Computed properties of Al3Ta3As8 (P-6)

This crystal was modelled from Al3V3N8 (P-6; itself made from Si3N4 by substitution) by replacing N by As, then replacing V by Ta.

How was it computed?
The geometry is from PBEsol (Quantum ESPRESSO, 50 Ry cutoff) under symmetry constraints. Single-point runs followed with r2SCAN+rVV10 (VASP). Values from the machine-learned potential PET-OMat-S follow a separate relaxation.

Computing times, on virtual CPUs of a shared server
Method | k-points | One run
PBEsol (Quantum ESPRESSO) | 4×4×8 | 2.2 min on 8 CPUs
r2SCAN+rVV10 (VASP) | 4×4×8 | not given
PET-OMat-S | n/a | under 1 s on 1 CPU
One run is the wall time to compute the 14-atom cell from scratch, at fixed geometry with those k-points, plus any analysis of its bands, orbitals and charges, which differs between methods.

An atom moved by 0.8 Å as the cell relaxed, so its bonds may not be those that it was built with. A machine-learned potential finds that this structure, once disturbed, distorts and gains at least 204 meV per atom. The density of states is a broadened average over interpolated bands, and can be 20% or more from the value at the Fermi level itself.

Where are the atoms?
The crystal is hexagonal (P-6). Its primitive cell in POSCAR format:
Al3Ta3As8
1.0
9.9929 0 0
-4.9965 8.6541 0
0 0 3.8308
As Al Ta
8 3 3
Direct
0.3333 0.6667 0.5
0.6667 0.3333 0
0.0408 0.6338 0.5
0.2085 0.9924 0
0.7839 0.7915 0
0.3662 0.407 0.5
0.0076 0.2161 0
0.593 0.9592 0.5
0.403 0.2727 0
0.8697 0.597 0
0.7273 0.1303 0
0.3016 0.9033 0.5
0.0967 0.3984 0.5
0.6016 0.6984 0.5

What is known of its stability?
At 0 K, PET-OMat-S finds it unstable, with imaginary vibration at the zone centre (down to 131i cm⁻¹). In PBEsol it is unstable against its elements.

What does the calculation predict?
Property | PBEsol | PET-OMat-S | r2SCAN+rVV10
Formation energy (eV/atom) | 0.098 | 0.050 | n/a
Volume per atom (Å³) | 23.66 | 25.55 | n/a
Bulk modulus (GPa) | n/a | 29 | n/a
Density of states within 0.4 eV of E_F (states/eV per atom) | 0.37 | n/a | 0.32

It has no band gap in PBEsol, and the states at the Fermi level are mainly Ta d and As p.